Crystal record: V4TiSSe9 (P3m1)

V4TiSSe9 was modelled from Hf4ZrSSe9 (P3m1; itself made from HfSe2 by substitution) by replacing Zr by Ti, then replacing Hf by V.

How was it computed?
We optimised the atoms and lattice with plane-wave rVV10 in our DFT code, keeping the symmetry. For comparison we relaxed it with r2SCAN+rVV10 (our DFT code).

Computing times, on virtual CPUs of a shared AMD EPYC server
Method | k-points | One run
rVV10 (our DFT code) | 10×10×1 | 1.8 min on 1 CPU
r2SCAN+rVV10 (our DFT code) | 10×10×1 | 1.8 min on 2 CPUs
One run is the wall time to compute the 15-atom cell from scratch, at fixed geometry with those k-points, plus any analysis of its bands, orbitals and charges, which differs between methods.

The formation energy's elemental references include the S8 molecule. Bulk V4TiSSe9 was computed with parallel spins. At its relaxed geometry under rVV10, one antiparallel start ends within 15 meV per magnetic atom, so the true order is left open. The geometry comes from the rVV10 functional, which tends to make lattice constants too large, by up to about 3%.

Where are the atoms?
The crystal is trigonal, P3m1 (No. 156), with a = 3.435 Å, c = 30.615 Å. Its sites are S 1a (0, 0, 0.7492); Se 1a (0, 0, 0.1493), 1c (2/3, 1/3, 0.0503), 1a (0, 0, 0.3502), 1c (2/3, 1/3, 0.2513), 1a (0, 0, 0.5510), 1c (2/3, 1/3, 0.4521), 1c (2/3, 1/3, 0.6529), 1a (0, 0, 0.9483), 1c (2/3, 1/3, 0.8483); Ti 1b (1/3, 2/3, 0.7943); V 1b (1/3, 2/3, 0.9993), 1b (1/3, 2/3, 0.2003), 1b (1/3, 2/3, 0.4011), 1b (1/3, 2/3, 0.6020).

What does the calculation predict?
Property | Method and value
Formation energy (eV/atom) | rVV10 gives −0.761
Spin moment per atom (μB) | rVV10 gives 0.22, r2SCAN+rVV10 gives 0.28
Volume per atom (Å³) | rVV10 gives 20.86
Bulk modulus (GPa) | rVV10 gives 36

It has no band gap in rVV10, and the states at the Fermi level are mainly V d. The hybrid HSE06 in our DFT code has no result, as its electronic state failed the program's own checks. The hybrid HSE06 in the program VASP has no result, as it failed a test of convergence.

What is known of its stability?
At 0 K, rVV10 finds no imaginary vibration at the zone centre, though r2SCAN+rVV10 finds it unstable against strain.